Crystal record: Li2Mn2TiSe6 (P-31m)

This crystal was modelled from Ag2Cr2TiSe6 (C2/m) by replacing Cr by Mn, then replacing Ag by Li.

r2SCAN: meta-GGA DFT (VASP), gave the structure
PBEsol: plane-wave DFT (VASP), relaxed for itself
MACE-MPA-0: machine-learned potential, relaxed for itself
WC: plane-wave DFT with the Wu-Cohen GGA (GPAW), at the r2SCAN geometry

Computing times, on virtual CPUs of a shared AMD EPYC server
Method | k-points | One run
r2SCAN (VASP) | 7×7×7 | not given
r2SCAN (GPAW) | 7×7×7 | 40 min on 8 CPUs
PBEsol (VASP) | 7×7×7 | not given
WC (GPAW) | 7×7×7 | 8.8 min on 8 CPUs
r2SCAN+rVV10 (VASP) | 7×7×7 | not given
MS1 (VASP) | 7×7×7 | not given
MACE-MPA-0 | n/a | under 1 s on 1 CPU
PBEsol+DMFT (w2dynamics) | 6×6×6 | not given
One run is the wall time to compute the 11-atom cell from scratch, at fixed geometry with those k-points, plus any analysis of its bands, orbitals and charges, which differs between methods. DMFT's k-points and times are for primitive cells, which can have fewer atoms, and one run covers its bands and all the iterations of its loop.

r2SCAN tends to overstate a metal's moments. The formation energy's elemental references include antiferromagnetic fcc Mn. The density of states is a broadened average over interpolated bands, and can be 20% or more from the value at the Fermi level itself. The spins were started parallel, and another order may lie lower.

Property | Method and value
Formation energy (eV/atom) | r2SCAN gives −1.096, PBEsol gives −0.837, MACE-MPA-0 gives −0.862
Spin moment per atom (μB) | r2SCAN gives 0.73, PBEsol gives 0.38, WC gives 0.69
Volume per atom (Å³) | r2SCAN gives 20.20, PBEsol gives 18.49, MACE-MPA-0 gives 20.02
Bulk modulus (GPa) | MACE-MPA-0 gives 42
Density of states within 0.4 eV of E_F (states/eV per atom) | r2SCAN gives 0.36, PBEsol gives 0.51, WC gives 0.56

It has no band gap in r2SCAN, and the states at the Fermi level are mainly Se p and Mn d. Dynamical mean-field theory (PBEsol+DMFT in w2dynamics; U = 6 eV and J = 0.76 eV on Mn d; U = 3.7 eV and J = 0.57 eV on Ti d; a static U of 3 eV on Se p) describes the paramagnet at 600 K. Such results depend on U and J, and some true Mott insulators stay metals. The paramagnet is a metal whose carriers scatter strongly off the large moments of Mn, so no mass enhancement is given. It has unscreened d moments of up to 3.8 μB.

At 0 K, MACE-MPA-0 finds no imaginary vibration in a supercell of 44 atoms.

data_Li2Mn2TiSe6
_symmetry_space_group_name_H-M 'P-31m'
_symmetry_Int_Tables_number 162
_cell_length_a 6.357
_cell_length_b 6.357
_cell_length_c 6.348
_cell_angle_alpha 90
_cell_angle_beta 90
_cell_angle_gamma 120
loop_
_atom_site_label
_atom_site_fract_x
_atom_site_fract_y
_atom_site_fract_z
Ti1 0 0 0.5
Mn1 0.3333 0.6667 0.5
Se1 0 0.6719 0.2678
Li1 0.3333 0.6667 0